Relaxed structures: Ca3AsClBr2

One point defect at a time was put into Ca3AsClBr2: As-on-Cl antisite; Cl-on-As antisite. The perfect cell has 28 atoms. Its lattice was held, and the atoms relaxed.

A neutral As-on-Cl antisite in Ca3AsClBr2 (P4/mmm), 28-atom cell, spin-polarized, relaxed in r2SCAN:
{"group": "I4/mmm", "cell": {"a": 11.657, "c": 11.878}, "sites": [["As", "2a", 0, 0, 0], ["As", "8h", 0.2488, 0.2488, 0.5], ["Br", "16n", 0, 0.2527, 0.2512], ["Ca", "8f", 0.25, 0.25, 0.25], ["Ca", "8i", 0, 0.2551, 0], ["Ca", "8j", 0, 0.2492, 0.5], ["Cl", "2b", 0, 0, 0.5], ["Cl", "4c", 0, 0.5, 0]]}

A neutral As-on-Cl antisite in Ca3AsClBr2 (P4/mmm), 28-atom cell, spin-polarized, relaxed in PBEsol:
{"group": "I4/mmm", "cell": {"a": 11.532, "c": 11.746}, "sites": [["As", "2a", 0, 0, 0], ["As", "8h", 0.2489, 0.2489, 0.5], ["Br", "16n", 0, 0.2521, 0.2512], ["Ca", "8f", 0.25, 0.25, 0.25], ["Ca", "8i", 0, 0.2553, 0], ["Ca", "8j", 0, 0.249, 0.5], ["Cl", "2b", 0, 0, 0.5], ["Cl", "4c", 0, 0.5, 0]]}

A neutral Cl-on-As antisite in Ca3AsClBr2 (P4/mmm), 28-atom cell, relaxed in r2SCAN:
{"group": "I4/mmm", "cell": {"a": 11.657, "c": 11.878}, "sites": [["As", "2a", 0, 0, 0], ["As", "4c", 0, 0.5, 0], ["Br", "16n", 0, 0.2467, 0.2538], ["Ca", "4d", 0, 0.5, 0.25], ["Ca", "4e", 0, 0, 0.2363], ["Ca", "8i", 0, 0.2506, 0], ["Ca", "8j", 0, 0.2601, 0.5], ["Cl", "2b", 0, 0, 0.5], ["Cl", "8h", 0.2438, 0.2438, 0.5]]}

A neutral Cl-on-As antisite in Ca3AsClBr2 (P4/mmm), 28-atom cell, relaxed in PBEsol:
{"group": "I4/mmm", "cell": {"a": 11.532, "c": 11.746}, "sites": [["As", "2a", 0, 0, 0], ["As", "4c", 0, 0.5, 0], ["Br", "16n", 0, 0.247, 0.2534], ["Ca", "4d", 0, 0.5, 0.25], ["Ca", "4e", 0, 0, 0.2375], ["Ca", "8i", 0, 0.2506, 0], ["Ca", "8j", 0, 0.2591, 0.5], ["Cl", "2b", 0, 0, 0.5], ["Cl", "8h", 0.2441, 0.2441, 0.5]]}
